Relaxed structures: TiGeSi

One point defect at a time was put into TiGeSi: Ti vacancy; Ge-on-Ti antisite. The perfect cell has 36 atoms. Its lattice was held, and the atoms relaxed.

A neutral Ti vacancy in TiGeSi (C2/c), 36-atom cell, relaxed in PBE:
35
Lattice="0 8.4689 0 -7.401 4.2345 0.01 4.9219 0 8.6952" pbc="T T T"
Ti -0.624 3.184 1.058
Ge -3.094 4.611 1.083
Si -5.591 5.99 1.134
Si -0.624 6.068 1.101
Ti -3.075 7.411 1.123
Ge -5.558 8.813 1.112
Si -3.073 10.254 1.089
Ti -5.559 11.6 1.076
Ge -0.482 8.91 1.202
Si -1.902 2.475 3.237
Ge 0.612 3.758 3.262
Ge -4.356 3.876 3.253
Ti -1.873 5.308 3.266
Si 0.612 6.544 3.262
Si -4.275 6.709 3.298
Ge -1.821 8.111 3.282
Ti -4.304 9.542 3.269
Ge 1.706 8.91 5.323
Ge -0.619 4.579 5.423
Si -3.103 6.019 5.446
Si 1.849 6.068 5.424
Si -0.585 10.225 5.401
Ti -3.101 11.645 5.412
Ti 1.848 3.184 5.467
Ti -0.617 7.365 5.459
Ge -3.082 8.846 5.452
Ti 3.073 1.069 7.61
Si 0.589 2.425 7.6
Ge -1.877 3.877 7.615
Ge 3.073 3.881 7.61
Ti 0.606 5.31 7.588
Si -1.844 6.66 7.63
Si 3.073 6.708 7.61
Ge 0.623 8.111 7.615
Ti -1.86 9.545 7.642

A neutral Ge-on-Ti antisite in TiGeSi (C2/c), 36-atom cell, relaxed in PBE:
36
Lattice="0 8.4689 0 -7.401 4.2345 0.01 4.9219 0 8.6952" pbc="T T T"
Si -5.544 6.055 1.006
Ge -0.621 8.783 1.042
Ti -0.609 3.145 1.068
Ge -3.084 4.61 1.069
Si -0.625 6.066 1.098
Ti -3.08 7.398 1.107
Ge -5.551 8.811 1.097
Si -3.087 10.254 1.09
Ti -5.569 11.632 1.088
Si -1.951 2.494 3.232
Ge -4.267 3.824 3.241
Ge 0.612 1.158 3.262
Ge 0.612 3.997 3.262
Ti -1.856 5.293 3.264
Si 0.612 6.555 3.262
Si -4.225 6.728 3.302
Ge -1.909 8.059 3.294
Ti -4.321 9.527 3.27
Ge -0.626 4.577 5.437
Si -3.089 6.02 5.445
Si 1.85 6.066 5.427
Ti -0.607 7.398 5.447
Ti -3.097 11.633 5.428
Ti 1.833 3.145 5.457
Ge -3.093 8.845 5.465
Ge 1.846 8.783 5.482
Si -0.632 10.289 5.529
Ti 3.073 1.092 7.61
Si 0.6 2.422 7.642
Ge -1.86 3.87 7.601
Ge 3.073 3.87 7.61
Ti 0.617 5.298 7.579
Si -1.854 6.657 7.588
Si 3.073 6.671 7.61
Ge 0.605 8.104 7.629
Ti -1.872 9.532 7.651
